Trigonal Hf3TiC2Te2 from first principles

This crystal was built from Hf3TiC2S2 (P3m1) by rearranging the Ti and Hf atoms into a pattern of space group P-3m1, then replacing S by Te.

The geometry is from r2SCAN (VASP, 520 eV cutoff) under symmetry constraints. Values from PBEsol (Quantum ESPRESSO) and the machine-learned potential SevenNet-l3i5 follow a separate relaxation.

Computing times, on virtual CPUs of a shared Intel Xeon server
Method | k-points | One run
r2SCAN (VASP) | 11×11×1 | not given
r2SCAN (GPAW) | 11×11×1 | 7 min on 8 CPUs
PBEsol (Quantum ESPRESSO) | 11×11×1 | not given
SCAN+rVV10 (VASP) | 11×11×1 | not given
r2SCAN+rVV10 (VASP) | 11×11×1 | not given
SevenNet-l3i5 | n/a | under 1 s on 1 CPU
One run is the wall time to compute the 16-atom cell from scratch, at fixed geometry with those k-points, plus any analysis of its bands, orbitals and charges, which differs between methods.

The formation energy's elemental references include diamond-cubic C. The density of states is a broadened average over interpolated bands, and can be 20% or more from the value at the Fermi level itself.

Formation energy (eV/atom): r2SCAN gives −0.950, PBEsol gives −0.899, SevenNet-l3i5 gives −0.841
Volume per atom (Å³): r2SCAN gives 16.91, PBEsol gives 16.50, SevenNet-l3i5 gives 17.29
Bulk modulus (GPa): SevenNet-l3i5 gives 148
Density of states within 0.4 eV of E_F (states/eV per atom): r2SCAN gives 0.25, PBEsol gives 0.26

It has no band gap in r2SCAN, and the states at the Fermi level are mainly Hf d and Ti d.

At 0 K, SevenNet-l3i5 finds no imaginary vibration in a supercell of 64 atoms.

{"space_group": "P-3m1 (No. 164)", "abc_angstrom": [3.479, 3.479, 25.811], "angles": [90, 90, 120], "sites": [["C", "2c", 0, 0, 0.2449], ["C", "1a", 0, 0, 0], ["C", "1b", 0, 0, 0.5], ["Te", "2d", 0.6667, 0.3333, 0.1172], ["Te", "2d", 0.3333, 0.6667, 0.3725], ["Ti", "2d", 0.3333, 0.6667, 0.0394], ["Hf", "2d", 0.6667, 0.3333, 0.4553], ["Hf", "2d", 0.6667, 0.3333, 0.2898], ["Hf", "2d", 0.3333, 0.6667, 0.2]]}